Relaxed structures: LaIrRhSnP

Films of LaIrRhSnP with (100) faces were cut to different thicknesses. Each has the bulk's composition, and bare surfaces. Indices refer to the conventional cell of the ordered crystal (P4/nmm). The in-plane lattice was held at the bulk's, and all atoms relaxed.

The (100) surface of LaIrRhSnP (P4/nmm), 4.1 Å film, relaxed in r2SCAN:
10
Lattice="4.135 0 0 0 11.0196 0 0 0 15.0521" pbc="T T F"
Sn 0 5.631 6.353
P 2.068 9.846 6.446
La 2.068 2.541 6.553
Ir 0 10.772 6.677
Rh 2.068 7.52 6.819
Rh 0 3.499 8.233
Ir 2.068 0.248 8.375
La 0 8.479 8.499
P 0 1.174 8.606
Sn 2.068 5.389 8.699

The (100) surface of LaIrRhSnP (P4/nmm), 4.1 Å film, relaxed in PBEsol:
10
Lattice="4.1046 0 0 0 10.937 0 0 0 15.0521" pbc="T T F"
Sn 0 5.615 6.354
P 2.052 9.765 6.426
La 2.052 2.48 6.565
Ir 0 10.722 6.666
Rh 2.052 7.463 6.841
Rh 0 3.474 8.211
Ir 2.052 0.215 8.386
La 0 8.457 8.487
P 0 1.172 8.626
Sn 2.052 5.322 8.698

The (100) surface of LaIrRhSnP (P4/nmm), 4.1 Å film, relaxed in r2SCAN+SOC:
10
Lattice="4.1384 0 0 0 11.0056 0 0 0 15.0521" pbc="T T F"
Sn 0 5.622 6.354
P 2.069 9.834 6.442
La 2.069 2.533 6.556
Ir 0 10.761 6.678
Rh 2.069 7.505 6.814
Rh 0 3.501 8.238
Ir 2.069 0.244 8.374
La 0 8.472 8.496
P 0 1.172 8.61
Sn 2.069 5.384 8.698

The (100) surface of LaIrRhSnP (P4/nmm), 6.2 Å film, relaxed in r2SCAN:
15
Lattice="4.135 0 0 0 11.0196 0 0 0 17.1042" pbc="T T F"
Sn 0 5.635 6.183
P 2.068 9.938 6.357
La 2.068 2.452 6.554
Rh 2.068 7.414 6.574
Ir 0 10.902 6.686
Ir 2.068 0.037 8.552
P 0 1.227 8.552
Rh 0 3.533 8.552
Sn 2.068 5.461 8.552
La 0 8.323 8.552
Ir 0 10.902 10.418
Rh 2.068 7.414 10.53
La 2.068 2.452 10.55
P 2.068 9.938 10.747
Sn 0 5.635 10.921

The (100) surface of LaIrRhSnP (P4/nmm), 6.2 Å film, relaxed in PBEsol:
15
Lattice="4.1046 0 0 0 10.937 0 0 0 17.1042" pbc="T T F"
Sn 0 5.601 6.202
P 2.052 9.823 6.367
La 2.052 2.421 6.584
Rh 2.052 7.381 6.596
Ir 0 10.822 6.688
Ir 2.052 0.028 8.552
P 0 1.227 8.552
Rh 0 3.527 8.552
Sn 2.052 5.423 8.552
La 0 8.28 8.552
Ir 0 10.822 10.417
La 2.052 2.421 10.52
Rh 2.052 7.381 10.508
P 2.052 9.823 10.737
Sn 0 5.601 10.903

The (100) surface of LaIrRhSnP (P4/nmm), 6.2 Å film, relaxed in r2SCAN+SOC:
15
Lattice="4.1384 0 0 0 11.0056 0 0 0 17.1042" pbc="T T F"
Sn 0 5.62 6.186
P 2.069 9.92 6.366
La 2.069 2.444 6.55
Rh 2.069 7.392 6.561
Ir 0 10.889 6.692
Ir 2.069 0.04 8.552
P 0 1.246 8.552
Rh 0 3.552 8.552
Sn 2.069 5.462 8.552
La 0 8.32 8.552
Ir 0 10.889 10.412
Rh 2.069 7.392 10.543
La 2.069 2.444 10.554
P 2.069 9.92 10.739
Sn 0 5.62 10.918

The (100) surface of LaIrRhSnP (P4/nmm), 8.2 Å film, relaxed in r2SCAN:
20
Lattice="4.135 0 0 0 11.0196 0 0 0 19.1563" pbc="T T F"
Sn 0 5.726 6.044
Rh 2.068 7.552 6.43
La 2.068 2.386 6.531
P 2.068 9.964 6.468
Ir 0 10.917 6.782
Rh 0 3.719 8.219
Sn 2.068 5.544 8.371
La 0 8.342 8.504
Ir 2.068 0.063 8.641
P 0 1.366 8.597
Ir 0 10.957 10.515
P 2.068 9.653 10.559
La 2.068 2.678 10.652
Sn 0 5.475 10.785
Rh 2.068 7.301 10.937
Ir 2.068 0.102 12.375
La 0 8.634 12.625
P 0 1.056 12.688
Rh 0 3.468 12.727
Sn 2.068 5.294 13.112

The (100) surface of LaIrRhSnP (P4/nmm), 8.2 Å film, relaxed in PBEsol:
20
Lattice="4.1046 0 0 0 10.937 0 0 0 19.1563" pbc="T T F"
Sn 0 5.693 6.074
Rh 2.052 7.512 6.441
P 2.052 9.882 6.488
La 2.052 2.395 6.584
Ir 0 10.868 6.797
Rh 0 3.721 8.261
Sn 2.052 5.541 8.402
La 0 8.298 8.502
P 0 1.387 8.618
Ir 2.052 0.059 8.65
P 2.052 9.55 10.539
Ir 0 10.878 10.506
La 2.052 2.639 10.655
Sn 0 5.397 10.754
Rh 2.052 7.216 10.896
Ir 2.052 0.069 12.359
La 0 8.542 12.572
P 0 1.055 12.668
Rh 0 3.425 12.715
Sn 2.052 5.244 13.082

The (100) surface of LaIrRhSnP (P4/nmm), 8.2 Å film, relaxed in r2SCAN+SOC:
20
Lattice="4.1384 0 0 0 11.0056 0 0 0 19.1563" pbc="T T F"
Sn 0 5.716 6.053
Rh 2.069 7.533 6.427
La 2.069 2.387 6.534
P 2.069 9.948 6.468
Ir 0 10.906 6.784
Rh 0 3.72 8.234
Sn 2.069 5.543 8.382
La 0 8.333 8.505
Ir 2.069 0.057 8.642
P 0 1.373 8.596
Ir 0 10.948 10.515
P 2.069 9.633 10.56
La 2.069 2.672 10.651
Sn 0 5.463 10.775
Rh 2.069 7.286 10.922
Ir 2.069 0.1 12.373
La 0 8.619 12.622
P 0 1.057 12.688
Rh 0 3.472 12.73
Sn 2.069 5.29 13.103
